Relaxed structures: Sn5Ge7

Biaxial strain was applied to Sn5Ge7 in the (010) plane. Positive strain is tensile. Indices refer to the conventional cell of the ordered crystal (C2). On the tetragonal axes of the simpler crystal in which Ge and Sn aren't told apart, (010) is of the type {110}. The atoms and the rest of the lattice relaxed, so that the only stress is the imposed one.

Sn5Ge7 (C2), relaxed in PBEsol (VASP):
{"group": "C2", "cell": {"a": 8.824, "b": 8.914, "c": 7.39, "beta": 90.27}, "sites": [["Ge", "2b", 0, 0.9209, 0.5], ["Ge", "4c", 0.0827, 0.271, 0.7165], ["Ge", "4c", 0.0946, 0.4948, 0.2611], ["Ge", "4c", 0.2232, 0.094, 0.5037], ["Sn", "2a", 0, 0.1041, 0], ["Sn", "4c", 0.0984, 0.7253, 0.7512], ["Sn", "4c", 0.2459, 0.9024, 0.0262]]}

Sn5Ge7 (C2), -1.5% biaxial strain in the (010) plane, relaxed in r2SCAN (VASP):
{"group": "C2", "cell": {"a": 8.763, "b": 9.051, "c": 7.428, "beta": 90.35}, "sites": [["Ge", "2b", 0, 0.9222, 0.5], ["Ge", "4c", 0.0874, 0.2733, 0.7269], ["Ge", "4c", 0.0902, 0.4948, 0.2603], ["Ge", "4c", 0.2218, 0.0955, 0.5138], ["Sn", "2a", 0, 0.1036, 0], ["Sn", "4c", 0.101, 0.7233, 0.7415], ["Sn", "4c", 0.2423, 0.9001, 0.0156]]}

Sn5Ge7 (C2), -1.5% biaxial strain in the (010) plane, relaxed in PBEsol (VASP):
{"group": "C2", "cell": {"a": 8.691, "b": 9.013, "c": 7.276, "beta": 90.25}, "sites": [["Ge", "2b", 0, 0.9185, 0.5], ["Ge", "4c", 0.0816, 0.2718, 0.7108], ["Ge", "4c", 0.0947, 0.4945, 0.2599], ["Ge", "4c", 0.2231, 0.0925, 0.5004], ["Sn", "2a", 0, 0.1084, 0], ["Sn", "4c", 0.097, 0.7247, 0.7555], ["Sn", "4c", 0.2437, 0.903, 0.0313]]}

Sn5Ge7 (C2), +1.5% biaxial strain in the (010) plane, relaxed in r2SCAN (VASP):
{"group": "C2", "cell": {"a": 9.03, "b": 8.88, "c": 7.655, "beta": 90.35}, "sites": [["Ge", "2b", 0, 0.9269, 0.5], ["Ge", "4c", 0.0891, 0.272, 0.7362], ["Ge", "4c", 0.09, 0.4953, 0.2612], ["Ge", "4c", 0.2225, 0.0978, 0.5199], ["Sn", "2a", 0, 0.0965, 0], ["Sn", "4c", 0.1029, 0.7244, 0.7335], ["Sn", "4c", 0.2453, 0.8987, 0.0073]]}

Sn5Ge7 (C2), +1.5% biaxial strain in the (010) plane, relaxed in PBEsol (VASP):
{"group": "C2", "cell": {"a": 8.956, "b": 8.82, "c": 7.498, "beta": 90.25}, "sites": [["Ge", "2b", 0, 0.9235, 0.5], ["Ge", "4c", 0.0843, 0.2702, 0.7218], ["Ge", "4c", 0.0944, 0.4947, 0.2625], ["Ge", "4c", 0.2235, 0.0954, 0.5068], ["Sn", "2a", 0, 0.1001, 0], ["Sn", "4c", 0.0994, 0.7258, 0.7472], ["Sn", "4c", 0.2478, 0.9021, 0.0213]]}

Sn5Ge7 (C2), +3% biaxial strain in the (010) plane, relaxed in r2SCAN (VASP):
{"group": "C2", "cell": {"a": 9.164, "b": 8.795, "c": 7.768, "beta": 90.35}, "sites": [["Ge", "2b", 0, 0.9297, 0.5], ["Ge", "4c", 0.0895, 0.2713, 0.7406], ["Ge", "4c", 0.0902, 0.4954, 0.2615], ["Ge", "4c", 0.2228, 0.0993, 0.523], ["Sn", "2a", 0, 0.0927, 0], ["Sn", "4c", 0.1036, 0.725, 0.7295], ["Sn", "4c", 0.2466, 0.8977, 0.0035]]}

Sn5Ge7 (C2), +3% biaxial strain in the (010) plane, relaxed in PBEsol (VASP):
{"group": "C2", "cell": {"a": 9.088, "b": 8.724, "c": 7.609, "beta": 90.25}, "sites": [["Ge", "2b", 0, 0.9261, 0.5], ["Ge", "4c", 0.0854, 0.2694, 0.7268], ["Ge", "4c", 0.0944, 0.4947, 0.2638], ["Ge", "4c", 0.2237, 0.0968, 0.5099], ["Sn", "2a", 0, 0.0959, 0], ["Sn", "4c", 0.1004, 0.7263, 0.743], ["Sn", "4c", 0.2496, 0.9018, 0.0166]]}

Sn5Ge7 (C2), +3% biaxial strain in the (010) plane, other dimensions held, relaxed in r2SCAN (VASP):
{"group": "C2", "cell": {"a": 9.164, "b": 8.966, "c": 7.768, "beta": 90.35}, "sites": [["Ge", "2b", 0, 0.9291, 0.5], ["Ge", "4c", 0.0885, 0.4956, 0.2611], ["Ge", "4c", 0.0898, 0.2719, 0.7416], ["Ge", "4c", 0.2224, 0.0991, 0.5248], ["Sn", "2a", 0, 0.0938, 0], ["Sn", "4c", 0.1039, 0.7246, 0.7281], ["Sn", "4c", 0.2456, 0.8974, 0.002]]}

Sn5Ge7 (C2), +3% biaxial strain in the (010) plane, other dimensions held, relaxed in PBEsol (VASP):
{"group": "C2", "cell": {"a": 9.088, "b": 8.91, "c": 7.609, "beta": 90.25}, "sites": [["Ge", "2b", 0, 0.926, 0.5], ["Ge", "4c", 0.0861, 0.2706, 0.7285], ["Ge", "4c", 0.0921, 0.4949, 0.2627], ["Ge", "4c", 0.2232, 0.0965, 0.513], ["Sn", "2a", 0, 0.0975, 0], ["Sn", "4c", 0.1012, 0.7256, 0.7404], ["Sn", "4c", 0.2478, 0.9008, 0.0145]]}
